Relaxed structures: In2GaAlO6

One point defect at a time was put into In2GaAlO6: In-on-Ga antisite; Al-on-In antisite. The perfect cell has 40 atoms. Its lattice was held, and the atoms relaxed.

A neutral In-on-Ga antisite in In2GaAlO6 (P-6m2), 40-atom cell, relaxed in PBEsol (VASP):
{"group": "P-6m2", "cell": {"a": 6.587, "c": 11.985}, "sites": [["Al", "1c", "1/3", "2/3", 0], ["Al", "3j", 0.3324, 0.1662, 0], ["Ga", "3k", 0.1663, 0.3325, 0.5], ["In", "1f", "2/3", "1/3", 0.5], ["In", "2g", 0, 0, 0.2445], ["In", "6n", 0.0019, 0.501, 0.2428], ["O", "1a", 0, 0, 0], ["O", "1b", 0, 0, 0.5], ["O", "2h", "1/3", "2/3", 0.1552], ["O", "2i", "2/3", "1/3", 0.3257], ["O", "3j", 0.0008, 0.5004, 0], ["O", "3k", 0.0222, 0.5111, 0.5], ["O", "6n", 0.1657, 0.3314, 0.3337], ["O", "6n", 0.3323, 0.1662, 0.1549]]}

A neutral Al-on-In antisite in In2GaAlO6 (P-6m2), 40-atom cell, relaxed in PBEsol (VASP):
{"group": "P3m1", "cell": {"a": 6.587, "c": 11.985}, "sites": [["Al", "1a", 0, 0, 0.2453], ["Al", "1b", "1/3", "2/3", 0.0035], ["Al", "3d", 0.329, 0.1645, 0.0035], ["Ga", "1c", "2/3", "1/3", 0.4978], ["Ga", "3d", 0.1649, 0.3298, 0.4958], ["In", "1a", 0, 0, 0.7536], ["In", "3d", 0.0002, 0.5001, 0.7542], ["In", "3d", 0.5002, 0.0003, 0.2458], ["O", "1a", 0, 0, 0.509], ["O", "1a", 0, 0, 0.9938], ["O", "1b", "1/3", "2/3", 0.161], ["O", "1b", "1/3", "2/3", 0.8477], ["O", "1c", "2/3", "1/3", 0.3308], ["O", "1c", "2/3", "1/3", 0.6612], ["O", "3d", 0.002, 0.501, 0.4924], ["O", "3d", 0.1512, 0.3023, 0.3307], ["O", "3d", 0.1686, 0.3371, 0.6639], ["O", "3d", 0.3019, 0.1509, 0.1607], ["O", "3d", 0.3368, 0.1684, 0.8447], ["O", "3d", 0.5012, 0.0025, 0.007]]}
